Relaxed structures: ScIn2Hf4N7

In ScIn2Hf4N7, one In atom in 4 was replaced by Al, Ge or Pb. All runs used one cell of 28 atoms, in which the atoms and the lattice relaxed.

ScIn2Hf4N7 (C2/m), relaxed in HSE06:
{"group": "C2/m", "cell": {"a": 14.065, "b": 3.209, "c": 7.917, "beta": 111.89}, "sites": [["Hf", "4i", 0.0677, 0, 0.7012], ["Hf", "4i", 0.137, 0.5, 0.428], ["In", "4i", 0.212, 0, 0.1385], ["N", "2d", 0, 0.5, 0.5], ["N", "4i", 0.0706, 0, 0.214], ["N", "4i", 0.1401, 0.5, 0.9203], ["N", "4i", 0.2159, 0, 0.6392], ["Sc", "2b", 0, 0.5, 0]]}

ScIn2Hf4N7 (C2/m), relaxed in HSE12:
{"group": "C2/m", "cell": {"a": 14.048, "b": 3.204, "c": 7.905, "beta": 111.9}, "sites": [["Hf", "4i", 0.0677, 0, 0.7011], ["Hf", "4i", 0.1369, 0.5, 0.4282], ["In", "4i", 0.2121, 0, 0.1385], ["N", "2d", 0, 0.5, 0.5], ["N", "4i", 0.0706, 0, 0.2135], ["N", "4i", 0.1403, 0.5, 0.9209], ["N", "4i", 0.2162, 0, 0.6397], ["Sc", "2b", 0, 0.5, 0]]}

Al substituting for In in ScIn2Hf4N7 (C2/m), 1 in 4, relaxed in r2SCAN:
28
Lattice="0.0001 -6.3879 0.0003 -6.9857 -1.5968 0.0043 2.9458 3.1942 -7.2928" pbc="T T T"
Sc -4.023 -3.204 -7.286
Sc -4.025 0.013 -7.287
N 0.761 -1.599 -6.71
N 0.595 1.597 -6.667
In -1.49 -1.599 -6.285
Al -1.486 1.598 -6.262
N -3.565 -4.789 -5.758
N -3.7 -1.595 -5.723
Hf 1.115 -3.202 -5.124
Hf 1.098 0.008 -5.126
N -1.14 -3.283 -4.756
N -1.154 0.091 -4.758
Hf -3.357 -3.209 -4.192
Hf -3.354 0.018 -4.191
N -5.487 -3.186 -3.639
N -5.497 -0.007 -3.634
Hf -0.665 -4.788 -3.13
Hf -0.659 -1.601 -3.14
N -2.905 -4.79 -2.613
N -2.902 -1.598 -2.65
Hf -5.161 -4.788 -2.163
Hf -5.158 -1.598 -2.139
N -0.353 -3.181 -1.57
N -0.364 -0.014 -1.576
In -2.568 -6.404 -0.986
In -2.564 -3.178 -0.985
N -4.783 -6.48 -0.486
N -4.791 -3.103 -0.483

Al substituting for In in ScIn2Hf4N7 (C2/m), 1 in 4, relaxed in PBEsol:
28
Lattice="0.0003 -6.3584 0.0002 -6.9498 -1.5892 0.007 2.9334 3.1793 -7.2658" pbc="T T T"
Sc -4.002 -3.189 -7.258
N 0.765 -1.592 -6.678
N 0.6 1.589 -6.635
In -1.484 -1.591 -6.26
Al -1.481 1.59 -6.236
N -3.555 -4.767 -5.735
N -3.686 -1.587 -5.704
Hf 1.117 -3.188 -5.11
Hf 1.098 0.008 -5.106
N -1.125 -3.267 -4.733
N -1.141 0.09 -4.734
Hf -3.335 -3.192 -4.176
Hf -3.331 0.015 -4.175
N -5.464 -3.178 -3.622
N -5.471 -0.001 -3.615
Hf -0.669 -4.766 -3.115
Hf -0.667 -1.592 -3.131
N -2.891 -4.767 -2.606
N -2.888 -1.591 -2.64
Hf -5.126 -4.766 -2.143
Hf -5.125 -1.591 -2.132
N -0.34 -3.166 -1.569
N -0.353 -0.014 -1.574
In -2.551 -6.375 -0.98
In -2.546 -3.164 -0.978
N -4.764 -6.451 -0.487
N -4.773 -3.087 -0.483
Sc -6.94 -3.167 0.007

Al substituting for In in ScIn2Hf4N7 (C2/m), 1 in 4, relaxed in HSE06:
28
Lattice="0.0001 -6.3744 0.0004 -6.9754 -1.5934 0.004 2.9412 3.1875 -7.2795" pbc="T T T"
Sc -4.017 -3.197 -7.274
N 0.76 -1.596 -6.705
N 0.599 1.594 -6.663
In -1.486 -1.595 -6.271
Al -1.483 1.595 -6.25
N -3.564 -4.779 -5.753
N -3.691 -1.592 -5.722
Hf 1.111 -3.195 -5.116
Hf 1.095 0.008 -5.116
N -1.14 -3.273 -4.747
N -1.154 0.088 -4.749
Hf -3.357 -3.202 -4.182
Hf -3.354 0.016 -4.181
N -5.481 -3.181 -3.635
N -5.49 -0.006 -3.629
Hf -0.661 -4.778 -3.124
Hf -0.656 -1.597 -3.133
N -2.899 -4.779 -2.606
N -2.895 -1.595 -2.641
Hf -5.151 -4.779 -2.16
Hf -5.148 -1.594 -2.139
N -0.355 -3.173 -1.557
N -0.365 -0.014 -1.562
In -2.567 -6.391 -0.985
In -2.562 -3.172 -0.984
N -4.777 -6.462 -0.484
N -4.784 -3.1 -0.481
Sc -6.956 -3.175 0.005

Al substituting for In in ScIn2Hf4N7 (C2/m), 1 in 4, relaxed in HSE12:
28
Lattice="0.0001 -6.3656 0.0004 -6.9675 -1.5913 0.0034 2.9372 3.1832 -7.269" pbc="T T T"
Sc -4.013 -3.192 -7.264
N 0.758 -1.594 -6.699
N 0.599 1.592 -6.657
In -1.483 -1.593 -6.263
Al -1.482 1.593 -6.242
N -3.56 -4.772 -5.747
N -3.686 -1.59 -5.717
Hf 1.108 -3.191 -5.107
Hf 1.092 0.008 -5.108
N -1.142 -3.268 -4.741
N -1.155 0.087 -4.744
Hf -3.355 -3.197 -4.175
Hf -3.353 0.017 -4.174
N -5.473 -3.175 -3.631
N -5.483 -0.007 -3.626
Hf -0.657 -4.772 -3.121
Hf -0.652 -1.595 -3.129
N -2.895 -4.772 -2.6
N -2.89 -1.592 -2.636
Hf -5.147 -4.773 -2.158
Hf -5.143 -1.592 -2.137
N -0.367 -0.014 -1.555
N -0.357 -3.169 -1.549
In -2.565 -6.382 -0.985
In -2.561 -3.168 -0.983
N -4.77 -6.452 -0.482
N -4.778 -3.097 -0.48
Sc -6.948 -3.171 0.004

Ge substituting for In in ScIn2Hf4N7 (C2/m), 1 in 4, relaxed in r2SCAN:
28
Lattice="0.0015 -6.4289 -0.0015 -7.0369 -1.6056 -0.0331 2.9281 3.2121 -7.3837" pbc="T T T"
N 0.708 -1.613 -6.79
N 0.892 1.609 -6.787
In -1.536 -1.598 -6.385
Ge -1.655 1.622 -6.387
N -3.708 -4.812 -5.828
N -3.731 -1.615 -5.816
Hf 1.091 -3.239 -5.201
Hf 1.093 0.023 -5.206
N -1.153 -3.19 -4.675
N -1.143 -0.031 -4.666
Hf -3.391 -3.217 -4.253
Hf -3.391 0.003 -4.244
N 1.455 -1.598 -3.714
N 1.458 1.592 -3.706
Hf -0.718 -4.825 -3.18
Hf -0.701 -1.609 -3.141
N -2.954 -4.824 -2.696
N -2.961 -1.606 -2.674
Hf -5.215 -4.831 -2.261
Hf -5.205 -1.601 -2.225
N -0.372 -3.222 -1.607
N -0.358 0.004 -1.601
In -2.597 -6.454 -0.984
In -2.599 -3.187 -0.986
N -4.875 -6.398 -0.675
N -4.848 -3.254 -0.693
Sc -7.024 -6.422 -0.052
Sc -6.994 -3.218 -0.039

Ge substituting for In in ScIn2Hf4N7 (C2/m), 1 in 4, relaxed in PBEsol:
28
Lattice="0.0008 -6.3909 -0.0008 -6.9994 -1.5969 -0.0322 2.9134 3.1942 -7.3539" pbc="T T T"
N 0.712 -1.603 -6.754
N 0.856 1.6 -6.744
In -1.534 -1.596 -6.366
Ge -1.586 1.6 -6.342
N -3.707 -4.787 -5.799
N -3.722 -1.602 -5.794
Hf 1.084 -3.212 -5.179
Hf 1.085 0.016 -5.181
N -1.143 -3.184 -4.665
N -1.137 -0.012 -4.666
Hf -3.372 -3.2 -4.242
Hf -3.368 0.004 -4.235
N 1.452 -1.59 -3.695
N 1.455 1.587 -3.689
Hf -0.716 -4.795 -3.157
Hf -0.698 -1.597 -3.128
N -2.944 -4.794 -2.69
N -2.947 -1.596 -2.674
Hf -5.189 -4.798 -2.246
Hf -5.176 -1.594 -2.209
N -0.366 -3.199 -1.597
N -0.353 0.003 -1.592
In -2.584 -6.413 -0.987
In -2.581 -3.173 -0.988
N -4.853 -6.362 -0.677
N -4.828 -3.227 -0.688
Sc -6.985 -6.391 -0.044
Sc -6.962 -3.194 -0.033

Ge substituting for In in ScIn2Hf4N7 (C2/m), 1 in 4, relaxed in HSE06:
28
Lattice="0.0014 -6.4177 -0.0016 -7.025 -1.6029 -0.0295 2.9268 3.2063 -7.3684" pbc="T T T"
N 0.71 -1.61 -6.785
N 0.893 1.607 -6.787
In -1.529 -1.592 -6.369
Ge -1.631 1.62 -6.373
N -3.701 -4.802 -5.82
N -3.721 -1.613 -5.812
Hf 1.09 -3.234 -5.19
Hf 1.092 0.023 -5.192
N -1.154 -3.184 -4.666
N -1.144 -0.034 -4.655
Hf -3.385 -3.212 -4.241
Hf -3.39 0.002 -4.232
N 1.453 -1.597 -3.705
N 1.457 1.59 -3.697
Hf -0.711 -4.817 -3.175
Hf -0.699 -1.607 -3.136
N -2.947 -4.815 -2.687
N -2.953 -1.604 -2.663
Hf -5.203 -4.824 -2.253
Hf -5.193 -1.597 -2.219
N -0.372 -3.217 -1.594
N -0.357 0.003 -1.589
In -2.593 -6.441 -0.983
In -2.596 -3.182 -0.984
N -4.865 -6.388 -0.659
N -4.839 -3.248 -0.679
Sc -7.012 -6.411 -0.047
Sc -6.983 -3.211 -0.035

Ge substituting for In in ScIn2Hf4N7 (C2/m), 1 in 4, relaxed in HSE12:
28
Lattice="0.0019 -6.4109 -0.0021 -7.0192 -1.6007 -0.0294 2.9244 3.2022 -7.3563" pbc="T T T"
N 0.708 -1.608 -6.78
N 0.899 1.605 -6.784
In -1.524 -1.585 -6.353
Ge -1.641 1.625 -6.381
N -3.691 -4.794 -5.818
N -3.715 -1.614 -5.806
Hf 1.089 -3.236 -5.181
Hf 1.093 0.027 -5.184
N -1.157 -3.176 -4.654
N -1.142 -0.043 -4.638
Hf -3.382 -3.209 -4.232
Hf -3.395 0.002 -4.222
N 1.448 -1.597 -3.699
N 1.452 1.588 -3.69
Hf -0.706 -4.813 -3.176
Hf -0.701 -1.607 -3.13
N -2.942 -4.809 -2.678
N -2.947 -1.604 -2.655
Hf -5.197 -4.824 -2.25
Hf -5.187 -1.592 -2.219
N -0.371 -3.215 -1.589
N -0.355 0.002 -1.585
In -2.588 -6.432 -0.982
In -2.594 -3.178 -0.982
N -4.834 -3.243 -0.674
N -4.859 -6.386 -0.648
Sc -7.009 -6.402 -0.047
Sc -6.975 -3.209 -0.036

Pb substituting for In in ScIn2Hf4N7 (C2/m), 1 in 4, relaxed in r2SCAN:
28
Lattice="0.0038 -6.4759 -0.0006 -7.0962 -1.6148 -0.0261 2.9593 3.2356 -7.4643" pbc="T T T"
Sc -4.1 -0.001 -7.483
N 0.714 -1.624 -6.851
N 0.948 1.61 -6.883
In -1.542 -1.617 -6.463
Pb -1.526 1.612 -6.466
N -3.747 -1.624 -5.868
N -3.886 -4.831 -5.818
Hf 1.103 -3.254 -5.244
Hf 1.123 0.012 -5.24
N -1.178 -3.156 -4.632
N -1.143 -0.081 -4.633
Hf -3.432 -3.227 -4.287
Hf -3.452 -0.005 -4.28
N 1.458 -1.616 -3.751
N 1.465 1.613 -3.75
Hf -0.703 -4.865 -3.202
Hf -0.703 -1.616 -3.158
N -2.983 -4.858 -2.753
N -2.991 -1.613 -2.691
Hf -5.257 -4.866 -2.285
Hf -5.248 -1.6 -2.267
N -0.368 -3.256 -1.611
N -0.345 0.017 -1.606
In -2.591 -6.474 -1.038
In -2.596 -3.24 -1.041
N -4.914 -6.384 -0.761
N -4.878 -3.33 -0.778
Sc 0.004 -4.846 -0.007

Pb substituting for In in ScIn2Hf4N7 (C2/m), 1 in 4, relaxed in PBEsol:
28
Lattice="0.0033 -6.4382 -0.0003 -7.0594 -1.606 -0.0329 2.9368 3.2172 -7.436" pbc="T T T"
Sc -4.082 -0.001 -7.462
N 0.712 -1.615 -6.815
N 0.941 1.601 -6.838
In -1.546 -1.608 -6.444
Pb -1.522 1.606 -6.448
N -3.867 -4.808 -5.807
N -3.745 -1.613 -5.849
Hf 1.088 -3.23 -5.223
Hf 1.107 0.007 -5.226
N -1.168 -3.146 -4.616
N -1.138 -0.071 -4.621
Hf -3.414 -3.212 -4.279
Hf -3.424 -0.002 -4.274
N 1.451 -1.601 -3.739
N 1.457 1.597 -3.74
Hf -0.711 -4.835 -3.184
Hf -0.7 -1.607 -3.141
N -2.977 -4.831 -2.75
N -2.986 -1.602 -2.698
Hf -5.236 -4.835 -2.29
Hf -5.225 -1.596 -2.259
N -0.364 -3.236 -1.602
N -0.342 0.017 -1.597
In -2.58 -6.438 -1.034
In -2.583 -3.22 -1.038
N -4.901 -6.351 -0.77
N -4.861 -3.305 -0.786
Sc 0.005 -4.82 -0.007

Pb substituting for In in ScIn2Hf4N7 (C2/m), 1 in 4, relaxed in HSE06:
28
Lattice="0.0041 -6.4664 -0.0007 -7.0834 -1.6121 -0.0233 2.9568 3.2306 -7.4457" pbc="T T T"
Sc -4.089 -0.001 -7.462
N 0.953 1.608 -6.885
N 0.713 -1.622 -6.846
In -1.534 -1.614 -6.444
Pb -1.515 1.608 -6.443
N -3.736 -1.623 -5.863
N -3.872 -4.818 -5.818
Hf 1.101 -3.254 -5.229
Hf 1.122 0.015 -5.225
N -1.179 -3.148 -4.623
N -1.145 -0.085 -4.621
Hf -3.425 -3.222 -4.274
Hf -3.45 -0.004 -4.266
N 1.456 -1.613 -3.74
N 1.464 1.611 -3.739
Hf -0.696 -4.858 -3.198
Hf -0.703 -1.615 -3.15
N -2.974 -4.85 -2.739
N -2.982 -1.612 -2.679
Hf -5.243 -4.862 -2.278
Hf -5.235 -1.593 -2.259
N -0.368 -3.252 -1.599
N -0.344 0.017 -1.595
In -2.587 -6.465 -1.033
In -2.594 -3.235 -1.036
N -4.869 -3.326 -0.759
N -4.904 -6.374 -0.742
Sc 0.003 -4.839 -0.007

Pb substituting for In in ScIn2Hf4N7 (C2/m), 1 in 4, relaxed in HSE12:
28
Lattice="0.0045 -6.4597 -0.0006 -7.0742 -1.61 -0.0212 2.9549 3.2271 -7.4337" pbc="T T T"
Sc -4.079 -0.001 -7.449
N 0.955 1.607 -6.884
N 0.712 -1.62 -6.841
In -1.529 -1.612 -6.431
Pb -1.51 1.605 -6.43
N -3.727 -1.623 -5.857
N -3.865 -4.809 -5.811
Hf 1.101 -3.254 -5.221
Hf 1.123 0.018 -5.215
N -1.181 -3.141 -4.615
N -1.145 -0.088 -4.611
Hf -3.421 -3.217 -4.264
Hf -3.451 -0.005 -4.256
N 1.452 -1.614 -3.732
N 1.461 1.612 -3.731
Hf -0.691 -4.854 -3.195
Hf -0.705 -1.613 -3.145
N -2.968 -4.843 -2.73
N -2.974 -1.611 -2.669
Hf -5.233 -4.86 -2.272
Hf -5.225 -1.587 -2.256
N -0.367 -3.248 -1.595
N -0.343 0.016 -1.591
In -2.582 -6.458 -1.03
In -2.591 -3.232 -1.033
N -4.861 -3.323 -0.752
N -4.894 -6.367 -0.733
Sc 0.002 -4.833 -0.006
